Relaxed structures: LiAlO2

In LiAlO2, one Li atom in 8 was replaced by Zn or Pb. All runs used one cell of 32 atoms, in which the atoms and the lattice relaxed.

LiAlO2 (P41212), relaxed in rVV10 (our DFT code):
{"group": "P4_12_12", "cell": {"a": 5.207, "c": 6.277}, "sites": [["Al", "4a", 0.1754, 0.1754, 0], ["Li", "4a", 0.1868, 0.1868, 0.5], ["O", "8b", 0.1651, 0.7926, 0.4796]]}

Zn substituting for Li in LiAlO2 (P41212), 1 in 8, relaxed in PBEsol (Quantum ESPRESSO):
32
Lattice="-5.2496 5.2496 0 -5.2079 -5.2079 0.0095 5.2231 -0.0265 6.3067" pbc="T T T"
Li -6.185 -0.98 0.006
O -9.377 -0.815 0.148
O -4.147 -0.832 0.127
O -3.701 1.775 1.442
O -3.729 -3.428 1.455
Al -3.571 -1.639 1.583
Zn -6.854 1.644 1.583
Li -1.648 1.646 1.578
Al -3.558 3.555 1.578
O -6.986 -1.509 1.724
O -1.783 -1.482 1.711
O -4.379 -1.064 3.038
O 0.854 -1.083 3.017
Al -6.149 -0.936 3.172
Al -0.912 -0.913 3.168
Li -4.231 0.974 3.159
Li 0.949 0.972 3.174
O -1.094 0.856 3.276
O -6.292 0.851 3.355
O -1.516 -1.755 4.601
O -1.557 3.458 4.601
Li 1.638 -1.658 4.728
Li -3.579 -1.625 4.744
Al -1.719 1.691 4.7
Al -1.679 -3.518 4.772
O -3.482 1.528 4.871
O 1.762 1.528 4.862
O -0.838 1.055 6.117
O -0.844 -4.143 6.196
Li 4.248 -0.979 6.288
Al -4.324 0.925 6.304
Al 0.948 0.912 6.3

Zn substituting for Li in LiAlO2 (P41212), 1 in 8, relaxed in rVV10 (our DFT code):
32
Lattice="-5.2936 5.2936 0 -5.2374 -5.2374 0.0093 5.2599 -0.0337 6.3432" pbc="T T T"
O -4.165 -0.831 0.128
O -9.44 -0.802 0.152
O -3.739 1.798 1.439
O -3.783 -3.436 1.46
Al -3.594 -1.646 1.592
Zn -6.886 1.646 1.592
Li -1.661 1.658 1.587
Al -3.589 3.587 1.587
O -7.038 -1.501 1.744
O -1.805 -1.457 1.723
O 0.856 -1.094 3.031
O -4.409 -1.076 3.055
Al -6.186 -0.94 3.202
Al -0.919 -0.908 3.184
Li -4.258 0.983 3.181
Li 0.952 0.993 3.188
O -1.11 0.868 3.289
O -6.316 0.847 3.414
O -1.516 -1.767 4.623
O -1.571 3.475 4.632
Al -1.735 1.7 4.722
Al -1.681 -3.538 4.804
Li 1.648 -1.671 4.755
Li -3.603 -1.628 4.772
O -3.507 1.536 4.903
O 1.782 1.534 4.885
O -0.827 1.042 6.112
O -0.848 -4.164 6.238
Al 0.928 -4.354 6.343
Li -0.964 -1.016 6.346
Li 4.264 -0.989 6.329
Al 0.96 0.912 6.324

Zn substituting for Li in LiAlO2 (P41212), 1 in 8, relaxed in r2SCAN (our DFT code):
32
Lattice="-5.2391 5.2391 0 -5.1911 -5.1911 0.0107 5.2087 -0.0303 6.2979" pbc="T T T"
O -4.127 -0.822 0.135
O -9.346 -0.8 0.157
O -3.733 -3.406 1.445
O -3.699 1.779 1.427
Al -3.562 -1.632 1.581
Zn -6.83 1.636 1.581
Li -1.647 1.643 1.576
Al -3.552 3.548 1.576
O -6.973 -1.496 1.735
O -1.789 -1.462 1.718
O -4.373 -1.067 3.028
O 0.844 -1.087 3.005
Al -6.132 -0.931 3.174
Al -0.912 -0.907 3.162
Li -4.224 0.972 3.156
Li 0.943 0.973 3.167
O -1.1 0.851 3.275
O -6.274 0.839 3.375
O -1.503 -1.756 4.588
O -1.55 3.44 4.59
Li 1.635 -1.657 4.722
Li -3.568 -1.62 4.738
Al -1.716 1.684 4.692
Al -1.669 -3.509 4.768
O -3.469 1.517 4.873
O 1.765 1.516 4.86
O -0.825 1.049 6.085
O -0.836 -4.125 6.185
Li -0.958 -1.001 6.304
Li 4.232 -0.977 6.283
Al -4.317 0.927 6.298
Al 0.945 0.907 6.286
